Monoclinic Li2MnSi2O6 from first principles

The starting structure is Materials Project mp-753527.

Method
VASP relaxed the atoms and the lattice in PBE+U, with PBE PAW potentials (Li_sv, O, Si, Mn_pv), a 520 eV cutoff, Gaussian smearing of 0.05 eV, U = 3.9 eV on Mn d and 5×5×3 k-points along the computed cell's own vectors. r2SCAN was run once at that geometry, with no U, from the same starting spins. The spins are collinear and spin–orbit coupling is left out, so no moment has an orbital part. An atom's moment is the part within a sphere round it, so the atoms' moments needn't add up to the cell's. In a test, such moments on V to Ni lay typically 0.2 to 0.4 μB from measured ordered moments. In a test, a search of spin orders like the one below ended with antiparallel spins for three in four known antiferromagnets, and with parallel ones for seven in eight ferromagnets.

Computing times, on virtual CPUs of a shared Intel Xeon server
Method | k-points | Work | Runs | Total CPU time
PBE+U (VASP) | 5×5×3 | 1 cell of 22 atoms, relaxed | 3 | 52 min
r2SCAN (VASP) | 5×5×3 | 1 cell of 22 atoms, fixed geometry | 1 | 37 min
A total includes any relaxation, mostly from another method's geometry, and further runs for band edges, spin states, other properties or references, whose cells and meshes can differ.

The PBE+U formation energy is against the pure elements, each relaxed by the same method but with no U on Mn. It includes the fitted corrections of Wang et al. (2021) that the Materials Project uses: −0.687 eV for each O and −1.668 eV for each Mn. In a test on known compounds, such values lay typically 0.05 eV per atom from measured enthalpies, and over 0.18 in one case of ten. It doesn't show whether the crystal is stable against other compounds.

Structure
The crystal is monoclinic, C2/c (No. 15), with a = 5.888 Å, b = 9.943 Å, c = 9.336 Å, β = 90.7°. These and the sites are of the conventional cell, and the computed one has 22 atoms.

Element | Site | Position | Spin moment in PBE+U (μB) | Spin moment in r2SCAN (μB)
Li | 8f | 0.0597, 0.3566, 0.3825 | 0.00 | 0.00
O | 8f | 0.2428, 0.3919, 0.2045 | 0.02 | 0.04
O | 8f | 0.1281, 0.6324, 0.0854 | 0.02 | 0.04
O | 4e | 0, 0.1162, 1/4 | 0.00 | 0.00
O | 4a | 0, 0, 0 | 0.00 | 0.00
Si | 8f | 0.1665, 0.0326, 0.3661 | 0.00 | 0.01
Mn | 4e | 0, 0.7491, 1/4 | 4.61 | 4.52

Results
Net spin moment of the 22-atom cell: PBE+U gives 10.00 μB, r2SCAN gives 10.00 μB
Formation energy: PBE+U gives −2.815 eV/atom
Volume: PBE+U gives 12.42 Å³ per atom

In PBE+U the state given has parallel spins, and a gap at the computed k-points. Its spins started with sizes of 5 μB on Mn. The crystal was first relaxed from a start with parallel spins, and one other pattern of signs was then tried at that geometry. The first state is the one given. The other had antiparallel spins that cancel, and lay within 1 meV per atom of Mn of it, above or below. So small a difference leaves the true order open. The relaxation kept the symmetry of the atoms and their starting spins. Any distortions of under 0.02 Å were then averaged out.